Relaxed structures: SnWO5

Biaxial strain was applied to SnWO5 in the (001) plane. Positive strain is tensile. Indices refer to the conventional cell of the ordered crystal (Pm). The atoms and the rest of the lattice relaxed, so that the only stress is the imposed one.

SnWO5 (Pm), unstable to distortion according to a learned potential, relaxed in PBEsol:
{"group": "Pm", "cell": {"a": 3.789, "b": 3.766, "c": 6.723, "beta": 97.97}, "sites": [["O", "1a", 0.1999, 0, 0.8247], ["O", "1a", 0.6157, 0, 0.5134], ["O", "1a", 0.7595, 0, 0.0886], ["O", "1b", 0.2187, 0.5, 0.2721], ["O", "1b", 0.682, 0.5, 0.7944], ["Sn", "1a", 0.3125, 0, 0.2252], ["W", "1a", 0.7118, 0, 0.7816]]}

SnWO5 (Pm), -1.6% biaxial strain in the (001) plane, relaxed in PBEsol:
{"group": "Pm", "cell": {"a": 3.728, "b": 3.706, "c": 6.734, "beta": 96.15}, "sites": [["O", "1a", 0.2046, 0, 0.8215], ["O", "1a", 0.6428, 0, 0.5071], ["O", "1a", 0.7555, 0, 0.0845], ["O", "1b", 0.2013, 0.5, 0.2936], ["O", "1b", 0.6763, 0.5, 0.7907], ["Sn", "1a", 0.3044, 0, 0.2291], ["W", "1a", 0.715, 0, 0.7734]]}

SnWO5 (Pm), -0.8% biaxial strain in the (001) plane, relaxed in PBEsol:
{"group": "Pm", "cell": {"a": 3.759, "b": 3.736, "c": 6.725, "beta": 96.98}, "sites": [["O", "1a", 0.2027, 0, 0.8226], ["O", "1a", 0.6298, 0, 0.5102], ["O", "1a", 0.757, 0, 0.0864], ["O", "1b", 0.2084, 0.5, 0.2833], ["O", "1b", 0.6804, 0.5, 0.7925], ["Sn", "1a", 0.3082, 0, 0.2275], ["W", "1a", 0.7134, 0, 0.7775]]}

SnWO5 (Pm), +0.8% biaxial strain in the (001) plane, relaxed in PBEsol:
{"group": "Pm", "cell": {"a": 3.82, "b": 3.796, "c": 6.731, "beta": 99.17}, "sites": [["O", "1a", 0.1957, 0, 0.8274], ["O", "1a", 0.5996, 0, 0.5169], ["O", "1a", 0.7634, 0, 0.0911], ["O", "1b", 0.2339, 0.5, 0.2605], ["O", "1b", 0.6811, 0.5, 0.7967], ["Sn", "1a", 0.3174, 0, 0.2221], ["W", "1a", 0.7089, 0, 0.7855]]}

SnWO5 (Pm), +1.6% biaxial strain in the (001) plane, relaxed in PBEsol:
{"group": "Pm", "cell": {"a": 3.851, "b": 3.826, "c": 6.745, "beta": 100.61}, "sites": [["O", "1a", 0.1904, 0, 0.8304], ["O", "1a", 0.5809, 0, 0.5203], ["O", "1a", 0.7686, 0, 0.0939], ["O", "1b", 0.2542, 0.5, 0.2484], ["O", "1b", 0.6784, 0.5, 0.7991], ["Sn", "1a", 0.323, 0, 0.2186], ["W", "1a", 0.7045, 0, 0.7893]]}

SnWO5 (Pm), +1.6% biaxial strain in the (001) plane, other dimensions held, relaxed in PBEsol:
{"group": "Pm", "cell": {"a": 3.85, "b": 3.826, "c": 6.725, "beta": 98.09}, "sites": [["O", "1a", 0.1963, 0, 0.8246], ["O", "1a", 0.6005, 0, 0.5175], ["O", "1a", 0.7587, 0, 0.0908], ["O", "1b", 0.2268, 0.5, 0.2592], ["O", "1b", 0.6891, 0.5, 0.7966], ["Sn", "1a", 0.3133, 0, 0.2253], ["W", "1a", 0.7153, 0, 0.786]]}
